Crystal record: MoAu5 (Cmmm)

MoAu5 was built from MoIr5 (Cmmm) by replacing Ir by Au.

Method
We optimised the atoms and lattice with plane-wave r2SCAN in VASP, keeping the symmetry. For comparison we relaxed it with PBEsol (VASP), the machine-learned potential PET-OMat-S and BEEF-vdW (VASP).

Computing times, on virtual CPUs of a shared Intel Xeon server
Method | k-points | One run
r2SCAN (VASP) | 11×11×10 | not given
r2SCAN (GPAW) | 11×11×10 | 17 min on 8 CPUs
PBEsol (VASP) | 11×11×10 | not given
BEEF-vdW (VASP) | 11×11×10 | not given
PET-OMat-S | n/a | under 1 s on 1 CPU
One run is the wall time to compute the 6-atom cell from scratch, at fixed geometry with those k-points, plus any analysis of its bands, orbitals and charges, which differs between methods.

r2SCAN tends to overstate a metal's moments. BEEF-vdW is a GGA with nonlocal correlation for dispersion forces, fitted with surface chemistry in mind. The density of states is a broadened average over interpolated bands, and can be 20% or more from the value at the Fermi level itself. Bulk MoAu5 was computed with parallel spins. At its relaxed geometry under PBEsol, the lower of two antiparallel starts ends about 15 meV per magnetic atom lower, so the moment, gap and stability given are not the ground state's. That test may not hold for r2SCAN, which finds much larger moments.

Properties
Property | r2SCAN | PBEsol | PET-OMat-S | BEEF-vdW
Formation energy (eV/atom) | 0.226 | 0.249 | 0.233 | 0.265
Spin moment per atom (μB) | 0.51 | 0.30 | n/a | 0.47
Volume per atom (Å³) | 17.62 | 16.83 | 17.70 | 18.45
Bulk modulus (GPa) | n/a | n/a | 140 | n/a
Density of states at E_F (states/eV per atom) | 0.49 | 0.81 | n/a | 0.61

It has no band gap in r2SCAN, and the states at the Fermi level are mainly Mo d and Au d.

Stability
At 0 K, PET-OMat-S finds no imaginary vibration in a supercell of 48 atoms. In r2SCAN it is unstable against its elements.

Structure
{"space_group": "Cmmm (No. 65)", "abc_angstrom": [4.289, 12.151, 4.057], "angles": [90, 90, 90], "sites": [["Mo", "2a", 0, 0, 0], ["Au", "2c", 0, 0.5, 0.5], ["Au", "4i", 0, 0.3349, 0], ["Au", "4j", 0, 0.1636, 0.5]]}